Relaxed structures: MgCd2Sn3O6

In MgCd2Sn3O6, every Cd atom was replaced by Zn or Ge. Each began in the structure of MgCd2Sn3O6, and the atoms and the lattice relaxed within its symmetry.

MgGe2Sn3O6 (P4mm), held on the lattice of MgCd2Sn3O6, relaxed in rev-vdW-DF2 (VASP):
{"group": "P4mm", "cell": {"a": 4.051, "c": 13.024}, "sites": [["Ge", "1a", 0, 0, 0.392], ["Ge", "1b", 0.5, 0.5, 0.2613], ["Mg", "1b", 0.5, 0.5, 0.9752], ["O", "2c", 0, 0.5, 0.3274], ["O", "2c", 0, 0.5, 0.6606], ["O", "2c", 0, 0.5, 0.9985], ["Sn", "1a", 0, 0, 0.0789], ["Sn", "1a", 0, 0, 0.7441], ["Sn", "1b", 0.5, 0.5, 0.5755]]}
